Relaxed structures: Ge5STe4

One point defect at a time was put into Ge5STe4: Ge vacancy (site 2 of 5); Te vacancy (site 3 of 4); Te vacancy (site 4 of 4). The perfect cell has 30 atoms. Its lattice was held, and the atoms relaxed.

A neutral Ge vacancy (site 2 of 5) in Ge5STe4 (Cm), 30-atom cell, relaxed in PBE (GPAW):
29
Lattice="3.7963 -6.2263 -0.0227 -3.7963 -6.2263 0.0227 1.8551 0 -16.8688" pbc="T T T"
Ge 1.908 -8.3 -16.7
Ge 5.533 -6.226 -16.683
Ge 1.908 -4.152 -16.7
Te -0.854 -8.286 -15.091
Te 2.934 -6.226 -15.143
Te -0.854 -4.166 -15.091
Ge 0.851 -10.488 -13.25
Ge 0.851 -1.965 -13.25
S -2.12 -6.226 -11.878
S 1.744 -8.743 -11.839
S 1.744 -3.71 -11.839
Ge -0.232 -8.453 -10.426
Ge 3.507 -6.226 -10.395
Ge -0.232 -4 -10.426
Te 0.658 -10.465 -8.656
Te 0.711 -6.226 -8.668
Te 0.658 -1.988 -8.656
Ge 2.263 -8.241 -6.877
Ge 2.263 -4.212 -6.877
Ge -1.424 -6.226 -6.849
Te -0.464 -8.324 -5.193
Te 3.306 -6.226 -5.208
Te -0.464 -4.129 -5.193
Ge 1.169 -10.401 -3.356
Ge 1.064 -6.226 -3.353
Ge 1.169 -2.052 -3.356
Te 2.188 -8.292 -1.754
Te 2.188 -4.161 -1.754
Te -1.602 -6.226 -1.71

A neutral Te vacancy (site 3 of 4) in Ge5STe4 (Cm), 30-atom cell, relaxed in PBE (GPAW):
29
Lattice="3.7963 -6.2263 -0.0227 -3.7963 -6.2263 0.0227 1.8551 0 -16.8688" pbc="T T T"
Ge 1.893 -8.336 -16.826
Ge 1.893 -4.117 -16.826
Ge -1.904 -6.226 -16.603
Te 2.922 -6.226 -15.133
Te -0.822 -8.276 -15.03
Te -0.822 -4.176 -15.03
Ge 0.814 -10.452 -13.245
Ge 0.838 -6.226 -13.227
Ge 0.814 -2 -13.245
S 1.65 -8.419 -11.871
S -2.113 -6.226 -11.889
S 1.65 -4.033 -11.871
Ge -0.314 -8.459 -10.369
Ge 3.53 -6.226 -10.372
Ge -0.314 -3.994 -10.369
Te 0.669 -10.458 -8.637
Te 0.595 -6.226 -8.641
Te 0.669 -1.995 -8.637
Ge 2.386 -7.658 -6.876
Ge 2.386 -4.794 -6.876
Ge -1.492 -6.226 -6.742
Te -0.39 -8.403 -5.198
Te -0.39 -4.05 -5.198
Ge 1.252 -10.281 -3.419
Ge 0.717 -6.226 -3.393
Ge 1.252 -2.171 -3.419
Te 2.203 -8.27 -1.776
Te 2.203 -4.183 -1.776
Te -1.528 -6.226 -1.653

A neutral Te vacancy (site 4 of 4) in Ge5STe4 (Cm), 30-atom cell, relaxed in PBE (GPAW):
29
Lattice="3.7963 -6.2263 -0.0227 -3.7963 -6.2263 0.0227 1.8551 0 -16.8688" pbc="T T T"
Ge 1.999 -8.305 -16.853
Ge 5.218 -6.001 -16.816
Ge 1.926 -4.094 -16.795
Te 2.802 -10.336 -15.174
Te 3.021 -6.288 -15.059
Te 2.913 -2.085 -15.138
Ge 0.628 -10.02 -13.379
Ge 0.749 -6.145 -13.208
Ge 0.828 -2.046 -13.235
S 1.528 -8.172 -11.958
S 1.658 -4.273 -11.873
S -1.948 -6.46 -11.814
Ge -0.398 -8.242 -10.359
Ge 3.672 -6.29 -10.381
Ge -0.271 -4.247 -10.316
Te 0.696 -10.421 -8.647
Te 0.709 -6.284 -8.646
Te 0.689 -2.194 -8.608
Ge 2.325 -4.09 -6.874
Ge 2.281 -8.468 -6.833
Ge -1.456 -6.249 -6.824
Te -0.429 -4.253 -5.152
Te -0.479 -8.287 -5.13
Te 3.302 -6.333 -5.142
Ge 1.251 -10.839 -3.394
Ge -2.477 -7.494 -3.274
Ge 1.157 -6.316 -3.303
Te 2.304 -8.497 -1.757
Te 2.209 -4.117 -1.75
